Relaxed structures: MgTi2Mo

In MgTi2Mo, every Mo atom was replaced by Cr or W. Each began in the structure of MgTi2Mo, and the atoms and the lattice relaxed within its symmetry.

MgTi2Mo (P4/mmm), relaxed in optB88-vdW (VASP):
{"group": "P4/mmm", "cell": {"a": 3.249, "c": 6.657}, "sites": [["Mg", "1a", 0, 0, 0], ["Mo", "1b", 0, 0, 0.5], ["Ti", "2h", 0.5, 0.5, 0.2886]]}

MgTi2Mo (P4/mmm), relaxed in N12 (VASP):
{"group": "P4/mmm", "cell": {"a": 3.218, "c": 6.678}, "sites": [["Mg", "1a", 0, 0, 0], ["Mo", "1b", 0, 0, 0.5], ["Ti", "2h", 0.5, 0.5, 0.2895]]}

MgTi2Mo (P4/mmm), relaxed in LAK (VASP):
{"group": "P4/mmm", "cell": {"a": 3.292, "c": 6.758}, "sites": [["Mg", "1a", 0, 0, 0], ["Mo", "1b", 0, 0, 0.5], ["Ti", "2h", 0.5, 0.5, 0.2863]]}

MgTi2Mo (P4/mmm), relaxed in HSE06 (our DFT code):
{"group": "P4/mmm", "cell": {"a": 3.226, "c": 6.81}, "sites": [["Mg", "1a", 0, 0, 0], ["Mo", "1b", 0, 0, 0.5], ["Ti", "2h", 0.5, 0.5, 0.294]]}

MgTi2Mo (P4/mmm), relaxed in HISS (our DFT code):
{"group": "P4/mmm", "cell": {"a": 3.222, "c": 6.835}, "sites": [["Mg", "1a", 0, 0, 0], ["Mo", "1b", 0, 0, 0.5], ["Ti", "2h", 0.5, 0.5, 0.2952]]}

MgTi2Cr (P4/mmm), relaxed in PBEsol (our DFT code):
{"group": "P4/mmm", "cell": {"a": 3.029, "c": 7.164}, "sites": [["Cr", "1b", 0, 0, 0.5], ["Mg", "1a", 0, 0, 0], ["Ti", "2h", 0.5, 0.5, 0.3074]]}

MgTi2Cr (P4/mmm), relaxed in optB88-vdW (VASP):
{"group": "P4/mmm", "cell": {"a": 3.061, "c": 7.133}, "sites": [["Cr", "1b", 0, 0, 0.5], ["Mg", "1a", 0, 0, 0], ["Ti", "2h", 0.5, 0.5, 0.306]]}

MgTi2Cr (P4/mmm), relaxed in N12 (VASP):
{"group": "P4/mmm", "cell": {"a": 3.019, "c": 7.245}, "sites": [["Cr", "1b", 0, 0, 0.5], ["Mg", "1a", 0, 0, 0], ["Ti", "2h", 0.5, 0.5, 0.3097]]}

MgTi2Cr (P4/mmm), relaxed in LAK (VASP):
{"group": "P4/mmm", "cell": {"a": 3.138, "c": 6.983}, "sites": [["Cr", "1b", 0, 0, 0.5], ["Mg", "1a", 0, 0, 0], ["Ti", "2h", 0.5, 0.5, 0.2989]]}

MgTi2Cr (P4/mmm), relaxed in HSE06 (our DFT code):
{"group": "P4/mmm", "cell": {"a": 3.067, "c": 7.119}, "sites": [["Cr", "1b", 0, 0, 0.5], ["Mg", "1a", 0, 0, 0], ["Ti", "2h", 0.5, 0.5, 0.3084]]}

MgTi2Cr (P4/mmm), relaxed in HISS (our DFT code):
{"group": "P4/mmm", "cell": {"a": 3.067, "c": 7.101}, "sites": [["Cr", "1b", 0, 0, 0.5], ["Mg", "1a", 0, 0, 0], ["Ti", "2h", 0.5, 0.5, 0.309]]}

MgTi2W (P4/mmm), relaxed in PBEsol (our DFT code):
{"group": "P4/mmm", "cell": {"a": 3.22, "c": 6.69}, "sites": [["Mg", "1a", 0, 0, 0], ["Ti", "2h", 0.5, 0.5, 0.2884], ["W", "1b", 0, 0, 0.5]]}

MgTi2W (P4/mmm), relaxed in optB88-vdW (VASP):
{"group": "P4/mmm", "cell": {"a": 3.255, "c": 6.661}, "sites": [["Mg", "1a", 0, 0, 0], ["Ti", "2h", 0.5, 0.5, 0.286], ["W", "1b", 0, 0, 0.5]]}

MgTi2W (P4/mmm), relaxed in N12 (VASP):
{"group": "P4/mmm", "cell": {"a": 3.22, "c": 6.684}, "sites": [["Mg", "1a", 0, 0, 0], ["Ti", "2h", 0.5, 0.5, 0.2874], ["W", "1b", 0, 0, 0.5]]}

MgTi2W (P4/mmm), relaxed in LAK (VASP):
{"group": "P4/mmm", "cell": {"a": 3.291, "c": 6.747}, "sites": [["Mg", "1a", 0, 0, 0], ["Ti", "2h", 0.5, 0.5, 0.2834], ["W", "1b", 0, 0, 0.5]]}

MgTi2W (P4/mmm), relaxed in HSE06 (our DFT code):
{"group": "P4/mmm", "cell": {"a": 3.235, "c": 6.781}, "sites": [["Mg", "1a", 0, 0, 0], ["Ti", "2h", 0.5, 0.5, 0.29], ["W", "1b", 0, 0, 0.5]]}

MgTi2W (P4/mmm), relaxed in HISS (our DFT code):
{"group": "P4/mmm", "cell": {"a": 3.234, "c": 6.764}, "sites": [["Mg", "1a", 0, 0, 0], ["Ti", "2h", 0.5, 0.5, 0.2901], ["W", "1b", 0, 0, 0.5]]}

MgTi2Cr (P4/mmm), held on the lattice of MgTi2Mo, relaxed in r2SCAN (our DFT code):
{"group": "P4/mmm", "cell": {"a": 3.242, "c": 6.746}, "sites": [["Cr", "1b", 0, 0, 0.5], ["Mg", "1a", 0, 0, 0], ["Ti", "2h", 0.5, 0.5, 0.2998]]}

MgTi2Cr (P4/mmm), held on the lattice of MgTi2Mo, relaxed in PBEsol (our DFT code):
{"group": "P4/mmm", "cell": {"a": 3.215, "c": 6.684}, "sites": [["Cr", "1b", 0, 0, 0.5], ["Mg", "1a", 0, 0, 0], ["Ti", "2h", 0.5, 0.5, 0.2999]]}

MgTi2Cr (P4/mmm), held on the lattice of MgTi2Mo, relaxed in optB88-vdW (VASP):
{"group": "P4/mmm", "cell": {"a": 3.249, "c": 6.656}, "sites": [["Cr", "1b", 0, 0, 0.5], ["Mg", "1a", 0, 0, 0], ["Ti", "2h", 0.5, 0.5, 0.2983]]}

MgTi2Cr (P4/mmm), held on the lattice of MgTi2Mo, relaxed in N12 (VASP):
{"group": "P4/mmm", "cell": {"a": 3.218, "c": 6.677}, "sites": [["Cr", "1b", 0, 0, 0.5], ["Mg", "1a", 0, 0, 0], ["Ti", "2h", 0.5, 0.5, 0.2987]]}

MgTi2Cr (P4/mmm), held on the lattice of MgTi2Mo, relaxed in LAK (VASP):
{"group": "P4/mmm", "cell": {"a": 3.292, "c": 6.758}, "sites": [["Cr", "1b", 0, 0, 0.5], ["Mg", "1a", 0, 0, 0], ["Ti", "2h", 0.5, 0.5, 0.2959]]}

MgTi2Cr (P4/mmm), held on the lattice of MgTi2Mo, relaxed in HSE06 (our DFT code):
{"group": "P4/mmm", "cell": {"a": 3.226, "c": 6.81}, "sites": [["Cr", "1b", 0, 0, 0.5], ["Mg", "1a", 0, 0, 0], ["Ti", "2h", 0.5, 0.5, 0.304]]}

MgTi2Cr (P4/mmm), held on the lattice of MgTi2Mo, relaxed in HISS (our DFT code):
{"group": "P4/mmm", "cell": {"a": 3.222, "c": 6.835}, "sites": [["Cr", "1b", 0, 0, 0.5], ["Mg", "1a", 0, 0, 0], ["Ti", "2h", 0.5, 0.5, 0.3055]]}
